Monoclinic Sr3Ca5As4 from first principles

Sr3Ca5As4 was derived from Sr2As (I4/mmm) by replacing 62.5% of the Sr by Ca in an ordered pattern.

The geometry is from r2SCAN (our DFT code, 500 eV cutoff) under symmetry constraints. Values from PBEsol (our DFT code), the machine-learned potential PET-OMat-S and BLYP (VASP) follow a separate relaxation.

Computing times, on virtual CPUs of a shared AMD EPYC server
Method | k-points | One run
r2SCAN (our DFT code) | 5×5×5 | 3 min on 1 CPU
r2SCAN (VASP) | 5×5×5 | not given
PBEsol (our DFT code) | 5×5×5 | 2.4 min on 1 CPU
BLYP (VASP) | 5×5×5 | not given
SCAN+rVV10 (VASP) | 5×5×5 | not given
r2SCAN+D4 (our DFT code) | 5×5×5 | 2.3 min on 1 CPU
HSE06 (our DFT code) | 5×5×5 | 1.7 min on 8 CPUs
N12-SX (VASP) | 3×3×3 | not given
PET-OMat-S | n/a | under 1 s on 1 CPU
One run is the wall time to compute the 12-atom cell from scratch, at fixed geometry with those k-points, plus any analysis of its bands, orbitals and charges, which differs between methods. Semilocal runs correct the energies, forces and stresses of N12-SX (VASP) for a coarse k-mesh, and a single run's time leaves them out.

data_Sr3Ca5As4
_symmetry_space_group_name_H-M 'C2'
_symmetry_Int_Tables_number 5
_cell_length_a 6.606
_cell_length_b 16.188
_cell_length_c 6.606
_cell_angle_alpha 90
_cell_angle_beta 90.3
_cell_angle_gamma 90
loop_
_atom_site_label
_atom_site_fract_x
_atom_site_fract_y
_atom_site_fract_z
As1 0 0.363 0
As2 0 0.8682 0.5
As3 0 0.1363 0.5
As4 0 0.6356 0
Ca1 0.252 0.4974 0.2503
Sr1 0.2501 0.0002 0.2482
Ca2 0 0.1814 0
Sr2 0 0.6812 0.5
Ca3 0 0.3201 0.5
Ca4 0 0.8191 0

At 0 K, r2SCAN finds a vibration that is very soft or unstable, though PBEsol finds no imaginary vibration at the zone centre. Its r2SCAN energy of mixing from Sr2As and Ca2As in the I4/mmm structure is +45 meV/atom.

Formation energy (eV/atom): r2SCAN gives −1.054, PBEsol gives −0.898, PET-OMat-S gives −0.871
Volume per atom (Å³): r2SCAN gives 29.44, PBEsol gives 28.35, PET-OMat-S gives 29.94, BLYP gives 31.01
Bulk modulus (GPa): PBEsol gives 37
Shear modulus (GPa): PBEsol gives 26
Debye temperature from elasticity (K): PBEsol gives 286

It has no band gap in r2SCAN.